Relaxed structures: LaCrO3

One point defect at a time was put into LaCrO3: Cr vacancy; Li interstitial. The perfect cell has 30 atoms. Its lattice was held, and the atoms relaxed.

LaCrO3 (R-3c), spin-polarized, relaxed in PBE (VASP):
{"group": "R-3c", "cell": {"a": 5.558, "c": 13.309}, "sites": [["Cr", "6b", 0, 0, 0], ["La", "6a", 0, 0, 0.25], ["O", "18e", 0, 0.4357, 0.25]]}

A neutral Cr vacancy in LaCrO3 (R-3c), 30-atom cell, spin-polarized, relaxed in PBE (VASP):
{"group": "P-3", "cell": {"a": 5.558, "c": 13.309}, "sites": [["Cr", "1b", 0, 0, 0.5], ["Cr", "2d", "1/3", "2/3", 0.1666], ["Cr", "2d", "1/3", "2/3", 0.665], ["La", "2c", 0, 0, 0.2324], ["La", "2d", "1/3", "2/3", 0.4156], ["La", "2d", "1/3", "2/3", 0.9271], ["O", "6g", 0.0021, 0.5648, 0.2541], ["O", "6g", 0.1076, 0.7718, 0.5812], ["O", "6g", 0.1103, 0.3578, 0.0907]]}

A neutral Li interstitial in LaCrO3 (R-3c), 30-atom cell, spin-polarized, relaxed in PBE (VASP):
31
Lattice="-5.5575 0 0 -2.7788 4.813 0 0 0 -13.3087" pbc="T T T"
O -4.089 3.733 -12.321
O -5.988 1.621 -12.24
La -2.827 1.611 -12.229
O -6.871 4.33 -12.101
Cr -5.577 3.218 -11.132
O -4.254 2.095 -10.233
La -0.062 0.021 -10.131
O -5.199 4.811 -9.995
O -7.061 2.704 -9.902
Cr -2.857 1.632 -8.961
O -4.355 0.525 -8.087
O -3.406 3.257 -7.857
La -5.882 3.38 -7.907
O -1.565 1.154 -7.49
Li -4.103 1.851 -6.979
Cr -2.891 4.785 -6.662
O -6.935 3.709 -5.71
O -5.047 1.56 -5.498
O -4.114 4.3 -5.282
La -2.47 1.589 -5.188
Cr -5.434 3.198 -4.42
O -6.715 2.119 -3.317
O -5.865 4.798 -3.289
O -3.966 2.696 -3.194
La -8.237 4.79 -3.228
Cr -2.718 1.593 -2.147
O -1.447 0.47 -1.203
La -5.49 3.2 -1.099
O -2.334 3.203 -1.075
O -4.241 1.093 -1.014
Cr -5.549 0.002 -0.004
